Relaxed structures: Cs4PtPdF12

In Cs4PtPdF12, every Cs atom was replaced by Li, Na, K or Rb. Each began in the structure of Cs4PtPdF12, and the atoms and the lattice relaxed within its symmetry.

Rb4PtPdF12 (R-3m), held on the lattice of Cs4PtPdF12, relaxed in PBE (VASP):
{"group": "R-3m", "cell": {"a": 6.526, "c": 31.968}, "sites": [["F", "18h", 0.048, 0.524, 0.131], ["F", "18h", 0.052, 0.526, 0.6316], ["Pd", "3a", 0, 0, 0], ["Pt", "3b", 0, 0, 0.5], ["Rb", "6c", 0, 0, 0.1246], ["Rb", "6c", 0, 0, 0.3746]]}
